Relaxed structures: PtPd2

The amount of Pb in PtPd2 was varied, by putting it in place of one Pt atom in cells of 27 and 12 atoms. In each cell the atoms and the lattice relaxed.

Pb substituting for Pt in PtPd2 (P-3m1), 11.1% Pb, relaxed in PBEsol (VASP):
{"group": "R-3m", "cell": {"a": 8.303, "c": 20.26}, "sites": [["Pb", "3a", 0, 0, 0], ["Pd", "18h", 0.1087, 0.5543, 0.7794], ["Pd", "18h", 0.1104, 0.2208, 0.4446], ["Pd", "18h", 0.1108, 0.5554, 0.445], ["Pt", "6c", 0, 0, 0.3326], ["Pt", "18f", 0, 0.337, 0]]}

Pb substituting for Pt in PtPd2 (P-3m1), 25% Pb, relaxed in PBEsol (VASP):
{"group": "P-3m1", "cell": {"a": 5.6, "c": 6.753}, "sites": [["Pb", "1b", 0, 0, 0.5], ["Pd", "2d", "1/3", "2/3", 0.83], ["Pd", "6i", 0.1683, 0.3367, 0.1613], ["Pt", "3f", 0, 0.5, 0.5]]}
